Relaxed structures: LiTlGeF6

In LiTlGeF6, every Tl atom was replaced by Na or In. Each began in the structure of LiTlGeF6, and the atoms and the lattice relaxed within its symmetry.

LiTlGeF6 (P312), relaxed in PBEsol (our DFT code):
{"group": "P312", "cell": {"a": 5.185, "c": 5.998}, "sites": [["F", "6l", 0.3662, 0.0596, 0.8268], ["Ge", "1e", "2/3", "1/3", 0], ["Li", "1a", 0, 0, 0], ["Tl", "1d", "1/3", "2/3", 0.5]]}

LiTlGeF6 (P312), relaxed in LDA (GPAW):
{"group": "P312", "cell": {"a": 5.065, "c": 5.837}, "sites": [["F", "6l", 0.361, 0.0545, 0.8229], ["Ge", "1e", "2/3", "1/3", 0], ["Li", "1a", 0, 0, 0], ["Tl", "1d", "1/3", "2/3", 0.5]]}

LiTlGeF6 (P312), relaxed in r2SCAN+SOC (our DFT code):
{"group": "P312", "cell": {"a": 5.125, "c": 6.074}, "sites": [["F", "6l", 0.3654, 0.0576, 0.83], ["Ge", "1e", "2/3", "1/3", 0], ["Li", "1a", 0, 0, 0], ["Tl", "1d", "1/3", "2/3", 0.5]]}

LiTlGeF6 (P312), relaxed in LC-ωPBE (our DFT code):
{"group": "P312", "cell": {"a": 5.204, "c": 6.173}, "sites": [["F", "6l", 0.3704, 0.0622, 0.8329], ["Ge", "1e", "2/3", "1/3", 0], ["Li", "1a", 0, 0, 0], ["Tl", "1d", "1/3", "2/3", 0.5]]}

LiTlGeF6 (P312), relaxed in HSE06 (VASP):
{"group": "P312", "cell": {"a": 5.189, "c": 6.142}, "sites": [["F", "6l", 0.3684, 0.0613, 0.8319], ["Ge", "1e", "2/3", "1/3", 0], ["Li", "1a", 0, 0, 0], ["Tl", "1d", "1/3", "2/3", 0.5]]}

LiNaGeF6 (P312), relaxed in PBEsol (our DFT code):
{"group": "P312", "cell": {"a": 5.072, "c": 4.93}, "sites": [["F", "6l", 0.3638, 0.0466, 0.7916], ["Ge", "1e", "2/3", "1/3", 0], ["Li", "1a", 0, 0, 0], ["Na", "1d", "1/3", "2/3", 0.5]]}

LiNaGeF6 (P312), relaxed in r2SCAN+SOC (our DFT code):
{"group": "P312", "cell": {"a": 5.032, "c": 4.85}, "sites": [["F", "6l", 0.3637, 0.0456, 0.7896], ["Ge", "1e", "2/3", "1/3", 0], ["Li", "1a", 0, 0, 0], ["Na", "1d", "1/3", "2/3", 0.5]]}

LiNaGeF6 (P312), relaxed in HSE06 (VASP):
{"group": "P312", "cell": {"a": 5.072, "c": 4.929}, "sites": [["F", "6l", 0.3657, 0.0478, 0.7931], ["Ge", "1e", "2/3", "1/3", 0], ["Li", "1a", 0, 0, 0], ["Na", "1d", "1/3", "2/3", 0.5]]}

LiInGeF6 (P312), relaxed in PBEsol (our DFT code):
{"group": "P312", "cell": {"a": 5.175, "c": 5.912}, "sites": [["F", "6l", 0.3659, 0.0576, 0.8245], ["Ge", "1e", "2/3", "1/3", 0], ["In", "1d", "1/3", "2/3", 0.5], ["Li", "1a", 0, 0, 0]]}

LiInGeF6 (P312), relaxed in LDA (GPAW):
{"group": "P312", "cell": {"a": 5.058, "c": 5.753}, "sites": [["F", "6l", 0.3609, 0.0524, 0.8205], ["Ge", "1e", "2/3", "1/3", 0], ["In", "1d", "1/3", "2/3", 0.5], ["Li", "1a", 0, 0, 0]]}

LiInGeF6 (P312), relaxed in r2SCAN+SOC (our DFT code):
{"group": "P312", "cell": {"a": 5.109, "c": 6.03}, "sites": [["F", "6l", 0.365, 0.0551, 0.829], ["Ge", "1e", "2/3", "1/3", 0], ["In", "1d", "1/3", "2/3", 0.5], ["Li", "1a", 0, 0, 0]]}

LiInGeF6 (P312), relaxed in LC-ωPBE (our DFT code):
{"group": "P312", "cell": {"a": 5.19, "c": 6.13}, "sites": [["F", "6l", 0.37, 0.0605, 0.8319], ["Ge", "1e", "2/3", "1/3", 0], ["In", "1d", "1/3", "2/3", 0.5], ["Li", "1a", 0, 0, 0]]}

LiInGeF6 (P312), relaxed in HSE06 (VASP):
{"group": "P312", "cell": {"a": 5.176, "c": 6.084}, "sites": [["F", "6l", 0.368, 0.0594, 0.8305], ["Ge", "1e", "2/3", "1/3", 0], ["In", "1d", "1/3", "2/3", 0.5], ["Li", "1a", 0, 0, 0]]}
